Computed properties of CuCoSe2 (P-4m2)

This crystal was modelled from MnCoSe2 (P-4m2) by replacing Mn by Cu.

Method
rVV10: plane-wave DFT (our DFT code), gave the structure
HSE06: hybrid DFT (our DFT code), at the rVV10 geometry
r2SCAN+SOC: meta-GGA DFT (VASP), at the rVV10 geometry

Computing times, on virtual CPUs of a shared AMD EPYC server
Method | k-points | One run
rVV10 (our DFT code) | 11×11×7 | 56 s on 1 CPU
r2SCAN+rVV10 (our DFT code) | 11×11×7 | 57 s on 1 CPU
r2SCAN+SOC (VASP) | 11×11×7 | not given
HSE06 (our DFT code) | 10×10×7 | 75 s on 12 CPUs
One run is the wall time to compute the 4-atom cell from scratch, at fixed geometry with those k-points, plus any analysis of its bands, orbitals and charges, which differs between methods.

HSE06 tends to make a metal's bands too wide and its moments too large, so a GGA is often nearer to measurement. Bulk CuCoSe2 was computed with parallel spins. At its relaxed geometry under rVV10, the lower of two antiparallel starts ends about 70 meV per magnetic atom lower, so the moment, gap and stability given are not the ground state's. The geometry comes from the rVV10 functional, which tends to make lattice constants too large, by up to about 3%.

Structure
The crystal is tetragonal (P-4m2). Its primitive cell in JSON:
{"lattice_angstrom": [[3.8153, 0.0, 0.0], [0.0, 3.8153, 0.0], [0.0, 0.0, 5.4003]], "species": ["Cu", "Co", "Se", "Se"], "fractional": [[0.5, 0.5, 0.0], [0.0, 0.0, 0.0], [0.0, 0.5, 0.2754], [0.5, 0.0, 0.7246]]}

Properties
Property | Method and value
Formation energy (eV/atom) | rVV10 gives −0.053
Spin moment per atom (μB) | rVV10 gives 0.51, HSE06 gives 0.67, r2SCAN+SOC gives 0.74
Volume per atom (Å³) | rVV10 gives 19.65
Bulk modulus (GPa) | rVV10 gives 31

It has no band gap in rVV10, and the states at the Fermi level are mainly Co d and Se p. It has none in HSE06 either. r2SCAN-L in the program VASP has no result, as it failed a test of convergence. The hybrid HSE06 in the program VASP has no result, as it failed a test of convergence.

Stability
At 0 K, rVV10 finds no imaginary vibration at the zone centre.